Relaxed structures: Cs2InCl5

In Cs2InCl5, every In atom was replaced by Al, Ga or Tl. Each began in the structure of Cs2InCl5, and the atoms and the lattice relaxed within its symmetry.

Cs2InCl5 (I4mm), relaxed in r2SCAN (our DFT code):
{"group": "I4mm", "cell": {"a": 7.735, "c": 9.795}, "sites": [["Cl", "2a", 0, 0, 0.034], ["Cl", "8c", 0.2225, 0.2225, 0.7385], ["Cs", "4b", 0, 0.5, 0.4975], ["In", "2a", 0, 0, 0.7896]]}

Cs2InCl5 (I4mm), relaxed in AM05 (VASP):
{"group": "I4mm", "cell": {"a": 7.869, "c": 9.867}, "sites": [["Cl", "2a", 0, 0, 0.0322], ["Cl", "8c", 0.2182, 0.2182, 0.7374], ["Cs", "4b", 0, 0.5, 0.0006], ["In", "2a", 0, 0, 0.7898]]}

Cs2InCl5 (I4mm), relaxed in r2SCAN+D4 (our DFT code):
{"group": "I4mm", "cell": {"a": 7.67, "c": 9.741}, "sites": [["Cl", "2a", 0, 0, 0.0351], ["Cl", "8c", 0.2243, 0.2243, 0.7386], ["Cs", "4b", 0, 0.5, 0.4967], ["In", "2a", 0, 0, 0.7895]]}

Cs2AlCl5 (I4mm), relaxed in PBEsol (our DFT code):
{"group": "I4mm", "cell": {"a": 7.452, "c": 9.556}, "sites": [["Al", "2a", 0, 0, 0.7919], ["Cl", "2a", 0, 0, 0.0199], ["Cl", "8c", 0.2119, 0.2119, 0.7414], ["Cs", "4b", 0, 0.5, 0.4976]]}

Cs2AlCl5 (I4mm), relaxed in AM05 (VASP):
{"group": "I4mm", "cell": {"a": 7.649, "c": 9.766}, "sites": [["Al", "2a", 0, 0, 0.7916], ["Cl", "2a", 0, 0, 0.0149], ["Cl", "8c", 0.2067, 0.2067, 0.7418], ["Cs", "4b", 0, 0.5, 0.4995]]}

Cs2AlCl5 (I4mm), relaxed in r2SCAN+D4 (our DFT code):
{"group": "I4mm", "cell": {"a": 7.475, "c": 9.653}, "sites": [["Al", "2a", 0, 0, 0.7921], ["Cl", "2a", 0, 0, 0.0176], ["Cl", "8c", 0.2116, 0.2116, 0.742], ["Cs", "4b", 0, 0.5, 0.4974]]}

Cs2GaCl5 (I4mm), relaxed in PBEsol (our DFT code):
{"group": "I4mm", "cell": {"a": 7.469, "c": 9.58}, "sites": [["Cl", "2a", 0, 0, 0.0235], ["Cl", "8c", 0.2152, 0.2152, 0.7408], ["Cs", "4b", 0, 0.5, 0.4968], ["Ga", "2a", 0, 0, 0.7924]]}

Cs2GaCl5 (I4mm), relaxed in AM05 (VASP):
{"group": "I4mm", "cell": {"a": 7.67, "c": 9.781}, "sites": [["Cl", "2a", 0, 0, 0.0184], ["Cl", "8c", 0.2098, 0.2098, 0.7411], ["Cs", "4b", 0, 0.5, 0.4988], ["Ga", "2a", 0, 0, 0.7922]]}

Cs2GaCl5 (I4mm), relaxed in r2SCAN+D4 (our DFT code):
{"group": "I4mm", "cell": {"a": 7.487, "c": 9.687}, "sites": [["Cl", "2a", 0, 0, 0.0209], ["Cl", "8c", 0.2152, 0.2152, 0.7415], ["Cs", "4b", 0, 0.5, 0.4966], ["Ga", "2a", 0, 0, 0.7924]]}

Cs2TlCl5 (I4mm), relaxed in r2SCAN+D4 (our DFT code):
{"group": "I4mm", "cell": {"a": 7.717, "c": 9.777}, "sites": [["Cl", "2a", 0, 0, 0.0405], ["Cl", "8c", 0.2298, 0.2298, 0.738], ["Cs", "4b", 0, 0.5, 0.4961], ["Tl", "2a", 0, 0, 0.7879]]}

Cs2GaCl5 (I4mm), held on the lattice of Cs2InCl5, relaxed in r2SCAN (our DFT code):
{"group": "I4mm", "cell": {"a": 7.735, "c": 9.794}, "sites": [["Cl", "2a", 0, 0, 0.0185], ["Cl", "8c", 0.2088, 0.2088, 0.7412], ["Cs", "4b", 0, 0.5, 0.4984], ["Ga", "2a", 0, 0, 0.7923]]}

Cs2GaCl5 (I4mm), held on the lattice of Cs2InCl5, relaxed in PBEsol (our DFT code):
{"group": "I4mm", "cell": {"a": 7.651, "c": 9.63}, "sites": [["Cl", "2a", 0, 0, 0.0223], ["Cl", "8c", 0.2104, 0.2104, 0.7404], ["Cs", "4b", 0, 0.5, 0.4981], ["Ga", "2a", 0, 0, 0.7923]]}

Cs2GaCl5 (I4mm), held on the lattice of Cs2InCl5, relaxed in AM05 (VASP):
{"group": "I4mm", "cell": {"a": 7.87, "c": 9.871}, "sites": [["Cl", "2a", 0, 0, 0.016], ["Cl", "8c", 0.2049, 0.2049, 0.7407], ["Cs", "4b", 0, 0.5, 0.0011], ["Ga", "2a", 0, 0, 0.7917]]}

Cs2GaCl5 (I4mm), held on the lattice of Cs2InCl5, relaxed in r2SCAN+D4 (our DFT code):
{"group": "I4mm", "cell": {"a": 7.671, "c": 9.742}, "sites": [["Cl", "2a", 0, 0, 0.0198], ["Cl", "8c", 0.2104, 0.2104, 0.7413], ["Cs", "4b", 0, 0.5, 0.4977], ["Ga", "2a", 0, 0, 0.7924]]}
